Relaxed structures: CrMnTe2

Films of CrMnTe2 with (11-20) faces were cut to different thicknesses. Each has the bulk's composition, and bare surfaces. The in-plane lattice was held at the bulk's, and all atoms relaxed.

CrMnTe2 (P-3m1), spin-polarized, relaxed in PBE (VASP):
{"group": "P-3m1", "cell": {"a": 4.175, "c": 5.989}, "sites": [["Cr", "1b", 0, 0, 0.5], ["Mn", "1a", 0, 0, 0], ["Te", "2d", "1/3", "2/3", 0.2563]]}

The (11-20) surface of CrMnTe2 (P-3m1), 4.2 Å film, spin-polarized, relaxed in PBE (VASP):
8
Lattice="5.9893 0 0 0 7.2321 0 0 0 15.0877" pbc="T T F"
Te 4.465 1.808 6.126
Te 1.524 5.424 6.126
Mn 0 0 7.545
Cr 2.995 0 7.544
Mn 0 3.616 7.543
Cr 2.995 3.616 7.544
Te 1.524 1.808 8.962
Te 4.465 5.424 8.962

The (11-20) surface of CrMnTe2 (P-3m1), 6.3 Å film, spin-polarized, relaxed in PBE (VASP):
12
Lattice="5.9893 0 0 0 7.2321 0 0 0 17.1753" pbc="T T F"
Te 4.47 1.352 6.442
Te 1.519 5.88 6.442
Cr 2.995 3.616 6.732
Mn 0 3.616 6.8
Mn 0 0 8.588
Cr 2.995 0 8.588
Te 1.538 2.299 8.588
Te 4.452 4.933 8.588
Mn 0 3.616 10.376
Cr 2.995 3.616 10.443
Te 4.47 1.352 10.733
Te 1.519 5.88 10.733

The (11-20) surface of CrMnTe2 (P-3m1), 8.4 Å film, spin-polarized, relaxed in PBE (VASP):
16
Lattice="5.9893 0 0 0 7.2321 0 0 0 19.263" pbc="T T F"
Te 4.458 1.401 6.336
Te 1.532 5.832 6.336
Mn 0 3.616 6.912
Cr 2.995 3.616 6.887
Mn 0 0 8.267
Cr 2.995 0 8.392
Te 1.521 2.353 8.782
Te 4.468 4.879 8.782
Te 4.468 1.263 10.481
Te 1.521 5.969 10.481
Cr 2.995 3.616 10.871
Mn 0 3.616 10.996
Mn 0 0 12.351
Cr 2.995 0 12.376
Te 1.532 2.215 12.927
Te 4.458 5.017 12.927
